Computed properties of ZrSi3CGe3 (Amm2)

This crystal was modelled from SnSi3CGe3 (Amm2; itself made from SiGe by substitution) by replacing Sn by Zr.

Method
Our DFT code relaxed the cell in PBEsol, with our DFT code's soft PAW datasets, plane waves to 420 eV, Gaussian smearing of 0.1 eV. A copy was also relaxed with the hybrid HSE06 (our DFT code).

Computing times, on virtual CPUs of a shared AMD EPYC server
Method | k-points | One run
PBEsol (our DFT code) | 10×6×6 | 47 s on 1 CPU
mBEEF (VASP) | 10×6×6 | not given
HSE06 (our DFT code) | 8×5×5 | 2.8 min on 2 CPUs
One run is the wall time to compute the 8-atom cell from scratch, at fixed geometry with those k-points, plus any analysis of its bands, orbitals and charges, which differs between methods.

The cell's proportions changed by 38% as it relaxed. A machine-learned potential finds that this structure, once disturbed, distorts and gains at least 136 meV per atom. The formation energy's elemental references include diamond-cubic C. HSE06 tends to make a metal's bands too wide and its moments too large, so a GGA is often nearer to measurement. The density of states is a broadened average over interpolated bands, and can be 20% or more from the value at the Fermi level itself.

Structure
The crystal is orthorhombic (Amm2). Its primitive cell in POSCAR format:
ZrSi3CGe3
1.0
2.983 0 0
0 3.921 5.5249
0 -3.921 5.5249
C Si Ge Zr
1 3 3 1
Direct
0.5 0.0877 0.0877
0 0.9845 0.9845
0.5 0.9498 0.378
0.5 0.378 0.9498
0 0.1748 0.5536
0 0.5536 0.1748
0.5 0.7947 0.7947
0 0.577 0.577

Stability
At 0 K, PBEsol finds it unstable, with imaginary vibration at the zone centre (down to 75i cm⁻¹). In PBEsol it is unstable against its elements.

Properties
Property | PBEsol | HSE06
Formation energy (eV/atom) | 0.118 | 0.250
Volume per atom (Å³) | 16.16 | 16.36
Density of states at E_F (states/eV per atom) | 0.38 | 0.34
Highest phonon at Γ (cm⁻¹) | 766 | 788

It has no band gap in PBEsol, and the states at the Fermi level are mainly Zr d and Ge p. It has none in HSE06 either. With 13×8×8 k-points in place of 10×6×6, PBEsol gives a density of states at E_F of 0.48 states/eV per atom. r2SCAN in our DFT code has no result, as it relaxes the parent to another structure. The tight-binding model GFN1-xTB has no result, as it relaxes the parent to another structure.